Crystal record: Hf3Zr2TiAu6 (Cmm2)

This crystal was modelled from HfZrAg2 (P4mm) by replacing 33.3% of the Zr by Ti in an ordered pattern, then replacing Ag by Au.

The geometry is from r2SCAN (our DFT code, 500 eV cutoff) under symmetry constraints. Values from the hybrid HSE06 (our DFT code), PBEsol (our DFT code) and the machine-learned potential PET-MAD-S 1.6 follow a separate relaxation.

Computing times, on virtual CPUs of a shared AMD EPYC server
Method | k-points | One run
r2SCAN (our DFT code) | 7×5×7 | 3.3 min on 1 CPU
r2SCAN (VASP) | 7×5×7 | not given
PBEsol (our DFT code) | 7×5×7 | 2.2 min on 1 CPU
MVS (VASP) | 7×5×7 | not given
r2SCAN+D3(BJ) (our DFT code) | 7×5×7 | 2.1 min on 1 CPU
HSE06 (our DFT code) | 7×5×7 | 74 s on 16 CPUs
PET-MAD-S 1.6 | n/a | under 1 s on 1 CPU
One run is the wall time to compute the 12-atom cell from scratch, at fixed geometry with those k-points, plus any analysis of its bands, orbitals and charges, which differs between methods.

HSE06 tends to make a metal's bands too wide and its moments too large, so a GGA is often nearer to measurement. The density of states is a broadened average over interpolated bands, and can be 20% or more from the value at the Fermi level itself.

The crystal is orthorhombic, Cmm2 (No. 35), with a = 4.927 Å, b = 14.798 Å, c = 6.291 Å. Its sites are Ti 2b (0, 1/2, 0.287); Zr 4e (0, 0.1664, 0.295); Au 2a (0, 0, 0.511), 4e (0, 0.3373, 0.514), 2b (0, 1/2, 0.768), 4e (0, 0.1678, 0.775); Hf 2a (0, 0, 0.998), 4e (0, 0.3357, 0.996).

Method | Formation energy (eV/atom) | Volume per atom (Å³) | Bulk modulus (GPa) | Density of states within 0.4 eV of E_F (states/eV per atom)
r2SCAN | −0.563 | 19.11 | n/a | 0.49
HSE06 | −0.537 | 19.11 | n/a | 0.40
PBEsol | −0.549 | 18.63 | n/a | 0.53
PET-MAD-S 1.6 | −0.536 | 19.15 | 126 | n/a

It has no band gap in r2SCAN. It has none in HSE06 either.

At 0 K, PET-MAD-S 1.6 finds no imaginary vibration in a supercell of 48 atoms.